Relaxed structures: BaAl2O4

In BaAl2O4, one O atom in 24 (5-fold site) was replaced by H or As. All runs used one cell of 42 atoms, in which the atoms and the lattice relaxed.

BaAl2O4 (P6322), relaxed in r2SCAN+D3(BJ)-ATM:
{"group": "P6_322", "cell": {"a": 5.188, "c": 8.877}, "sites": [["Al", "4f", "1/3", "2/3", 0.054], ["Ba", "2b", 0, 0, 0.25], ["O", "2c", "1/3", "2/3", 0.25], ["O", "6g", 0, 0.3523, 0.5]]}

H substituting for O (5-fold site) in BaAl2O4 (P6322), 1 in 24, spin-polarized, relaxed in r2SCAN:
{"group": "P321", "cell": {"a": 9.085, "c": 8.727}, "sites": [["Al", "2c", 0, 0, 0.2943], ["Al", "2d", "1/3", "2/3", 0.304], ["Al", "2d", "1/3", "2/3", 0.7039], ["Al", "6g", 0.001, 0.6665, 0.1983], ["Ba", "3e", 0, 0.3179, 0], ["Ba", "3f", 0, 0.3429, 0.5], ["H", "1b", 0, 0, 0.5], ["O", "2d", "1/3", "2/3", 0.5041], ["O", "3e", 0, 0.6866, 0], ["O", "6g", 0.0911, 0.871, 0.7211], ["O", "6g", 0.1187, 0.5677, 0.759], ["O", "6g", 0.2156, 0.7625, 0.25]]}

H substituting for O (5-fold site) in BaAl2O4 (P6322), 1 in 24, spin-polarized, relaxed in PBEsol:
{"group": "P321", "cell": {"a": 9.064, "c": 8.682}, "sites": [["Al", "2c", 0, 0, 0.297], ["Al", "2d", "1/3", "2/3", 0.3036], ["Al", "2d", "1/3", "2/3", 0.707], ["Al", "6g", 0.0009, 0.6679, 0.199], ["Ba", "3e", 0, 0.3162, 0], ["Ba", "3f", 0, 0.3453, 0.5], ["H", "1b", 0, 0, 0.5], ["O", "2d", "1/3", "2/3", 0.5054], ["O", "3e", 0, 0.6956, 0], ["O", "6g", 0.0953, 0.8732, 0.7183], ["O", "6g", 0.1172, 0.5651, 0.7624], ["O", "6g", 0.2172, 0.7659, 0.2502]]}

H substituting for O (5-fold site) in BaAl2O4 (P6322), 1 in 24, spin-polarized, relaxed in r2SCAN+D3(BJ)-ATM:
{"group": "P321", "cell": {"a": 9.06, "c": 8.705}, "sites": [["Al", "2c", 0, 0, 0.2054], ["Al", "2d", "1/3", "2/3", 0.1961], ["Al", "2d", "1/3", "2/3", 0.7956], ["Al", "6g", 0.001, 0.3345, 0.3015], ["Ba", "3e", 0, 0.6569, 0], ["Ba", "3f", 0, 0.6821, 0.5], ["H", "1a", 0, 0, 0], ["O", "2d", "1/3", "2/3", 0.9957], ["O", "3f", 0, 0.313, 0.5], ["O", "6g", 0.0917, 0.2206, 0.7794], ["O", "6g", 0.1184, 0.5515, 0.7406], ["O", "6g", 0.216, 0.4527, 0.25]]}

H substituting for O (5-fold site) in BaAl2O4 (P6322), 1 in 24, spin-polarized, relaxed in HSE06:
{"group": "P321", "cell": {"a": 9.091, "c": 8.719}, "sites": [["Al", "2c", 0, 0, 0.2939], ["Al", "2d", "1/3", "2/3", 0.296], ["Al", "2d", "1/3", "2/3", 0.6959], ["Al", "6g", 0.0009, 0.3343, 0.8018], ["Ba", "3e", 0, 0.6837, 0], ["Ba", "3f", 0, 0.6574, 0.5], ["H", "1b", 0, 0, 0.5], ["O", "2d", "1/3", "2/3", 0.4959], ["O", "3e", 0, 0.3121, 0], ["O", "6g", 0.0907, 0.2197, 0.279], ["O", "6g", 0.119, 0.5505, 0.2408], ["O", "6g", 0.2152, 0.4533, 0.7499]]}

As substituting for O (5-fold site) in BaAl2O4 (P6322), 1 in 24, spin-polarized, relaxed in r2SCAN:
{"group": "P321", "cell": {"a": 9.137, "c": 9.223}, "sites": [["Al", "2c", 0, 0, 0.243], ["Al", "2d", "1/3", "2/3", 0.2975], ["Al", "2d", "1/3", "2/3", 0.6811], ["Al", "6g", 0.0043, 0.6562, 0.1854], ["As", "1b", 0, 0, 0.5], ["Ba", "3e", 0, 0.3247, 0], ["Ba", "3f", 0, 0.3632, 0.5], ["O", "2d", "1/3", "2/3", 0.4894], ["O", "3e", 0, 0.6105, 0], ["O", "6g", 0.0805, 0.8711, 0.8064], ["O", "6g", 0.1202, 0.581, 0.7282], ["O", "6g", 0.2153, 0.7617, 0.2454]]}

As substituting for O (5-fold site) in BaAl2O4 (P6322), 1 in 24, spin-polarized, relaxed in PBEsol:
{"group": "P321", "cell": {"a": 9.106, "c": 9.203}, "sites": [["Al", "2c", 0, 0, 0.2426], ["Al", "2d", "1/3", "2/3", 0.2958], ["Al", "2d", "1/3", "2/3", 0.6804], ["Al", "6g", 0.0049, 0.656, 0.1857], ["As", "1b", 0, 0, 0.5], ["Ba", "3e", 0, 0.3243, 0], ["Ba", "3f", 0, 0.3632, 0.5], ["O", "2d", "1/3", "2/3", 0.4882], ["O", "3e", 0, 0.6076, 0], ["O", "6g", 0.0835, 0.8723, 0.8073], ["O", "6g", 0.118, 0.5776, 0.7261], ["O", "6g", 0.2181, 0.7664, 0.2441]]}

As substituting for O (5-fold site) in BaAl2O4 (P6322), 1 in 24, spin-polarized, relaxed in r2SCAN+D3(BJ)-ATM:
{"group": "P321", "cell": {"a": 9.106, "c": 9.2}, "sites": [["Al", "2c", 0, 0, 0.2434], ["Al", "2d", "1/3", "2/3", 0.2976], ["Al", "2d", "1/3", "2/3", 0.6815], ["Al", "6g", 0.0042, 0.6564, 0.1857], ["As", "1b", 0, 0, 0.5], ["Ba", "3e", 0, 0.3256, 0], ["Ba", "3f", 0, 0.362, 0.5], ["O", "2d", "1/3", "2/3", 0.4896], ["O", "3e", 0, 0.6116, 0], ["O", "6g", 0.0824, 0.8721, 0.8053], ["O", "6g", 0.1196, 0.5795, 0.7286], ["O", "6g", 0.2159, 0.7629, 0.2455]]}
